Crystal record: MnHgBr2 (C2/m)

This crystal was modelled from MnHgCl2 (C2/m) by replacing Cl by Br.

The geometry is from PBEsol (GPAW, 600 eV cutoff) under symmetry constraints. Single-point runs followed with the hybrid HSE06 (VASP), local-orbital PBEsol+U (SIESTA; U = 4 eV on Mn 3d) and r2SCAN (VASP).

Computing times, on virtual CPUs of a shared Intel Xeon server
Method | k-points | One run
PBEsol (GPAW) | 7×5×7 | 6.4 min on 8 CPUs
PBEsol+U (SIESTA) | 7×5×7 | not given
r2SCAN (VASP) | 7×5×7 | not given
HSE06 (VASP) | 4×3×4 | not given
PBEsol+DMFT (w2dynamics) | 10×10×10 | not given
One run is the wall time to compute the 8-atom cell from scratch, at fixed geometry with those k-points, plus any analysis of its bands, orbitals and charges, which differs between methods. DMFT's k-points and times are for primitive cells, which can have fewer atoms, and one run covers its bands and all the iterations of its loop.

To within 0.02 Å, the relaxed crystal has the higher symmetry R-3m. In a test of crystals so near a higher symmetry, about one in twenty had stopped over 1 meV per atom short of its minimum. Spin-orbit coupling is left out of the properties listed below, though the crystal holds Hg. The formation energy's elemental references include the Br2 molecule and antiferromagnetic fcc Mn. Bulk MnHgBr2 was computed with one antiparallel order, which can lower its symmetry. At its relaxed geometry under PBEsol, the parallel order ends about 25 meV per magnetic atom higher, and no other order was tried.

The crystal is monoclinic (C2/m). Its primitive cell in fractional coordinates:
a, b, c = 3.74, 6.464, 9.655 Å; α, β, γ = 96.42°, 78.83°, 90°
Br 0.6686 0.1118 0.6627
Br 0.8314 0.3882 0.3373
Br 0.1686 0.6118 0.6627
Br 0.3314 0.8882 0.3373
Mn 0.25 0.25 0.5
Mn 0.75 0.75 0.5
Hg 0 0.9993 0
Hg 0.5 0.5007 0

Mn has 6 Br at 2.64 to 2.65 Å.

Band gap (eV): PBEsol gives 1.07, HSE06 gives 2.70, PBEsol+U gives 2.10, r2SCAN gives 1.86
Formation energy (eV/atom): PBEsol gives −0.551
Volume per atom (Å³): PBEsol gives 28.44

In PBEsol the gap is indirect; the valence edge is mainly Hg s; the conduction edge is mainly Mn d. Dynamical mean-field theory (PBEsol+DMFT in w2dynamics; U = 6.8 eV and J = 0.76 eV on Mn d; a static U of 3 eV on Br p) describes the paramagnet at 600 K. Such results depend on U and J, and a gap is typically 0.6 eV off. The paramagnet is an insulator, whose states are 0% Mn d just below the gap and 3% just above. It has a gap of about 2.4 eV and unscreened d moments of up to 4.9 μB.